Relaxed structures: NiTe2

The outermost plane of Te on both faces of a (10-10) film of NiTe2 was replaced by P, Cl or I. The film has 9 atoms in its cell. They relaxed, at the in-plane lattice that an earlier step gave it.

A (10-10) film of NiTe2, about 10 Å thick, relaxed in PBEsol (GPAW) (doubtful):
9
Lattice="3.8279 0 0 0 5.1509 0 0 0 21.8698" pbc="T T F"
Te 0 1.393 6.635
Ni 1.914 0.169 7.694
Te 0 3.867 8.391
Te 1.914 1.294 9.988
Ni 0 0 10.935
Te 1.914 3.857 11.882
Te 0 1.284 13.479
Ni 1.914 4.982 14.176
Te 0 3.758 15.235

A (10-10) film of NiTe2, about 10 Å thick, with P for the outermost Te, relaxed in PBEsol (GPAW):
9
Lattice="3.8279 0 0 0 5.1509 0 0 0 21.6306" pbc="T T F"
P 0 1.181 6.931
Ni 1.914 0.37 7.587
Te 0 3.96 8.247
Te 1.914 1.359 9.888
Ni 0 0 10.815
Te 1.914 3.792 11.742
Te 0 1.191 13.384
Ni 1.914 4.781 14.044
P 0 3.97 14.7

A (10-10) film of NiTe2, about 10 Å thick, with Cl for the outermost Te, relaxed in PBEsol (GPAW):
9
Lattice="3.8279 0 0 0 5.1509 0 0 0 21.6306" pbc="T T F"
Cl 0 0.9 6.53
Ni 1.914 0.04 7.602
Te 0 3.903 8.639
Te 1.914 1.375 9.785
Ni 0 0 10.815
Te 1.914 3.776 11.845
Te 0 1.248 12.992
Ni 1.914 5.111 14.029
Cl 0 4.251 15.1

A (10-10) film of NiTe2, about 10 Å thick, with I for the outermost Te, relaxed in PBEsol (GPAW) (doubtful):
9
Lattice="3.8279 0 0 0 5.1509 0 0 0 21.6306" pbc="T T F"
I 0 1.037 6.204
Ni 1.914 0.038 7.586
Te 0 3.915 8.618
Te 1.914 1.37 9.793
Ni 0 0 10.815
Te 1.914 3.781 11.837
Te 0 1.236 13.013
Ni 1.914 5.113 14.045
I 0 4.114 15.427
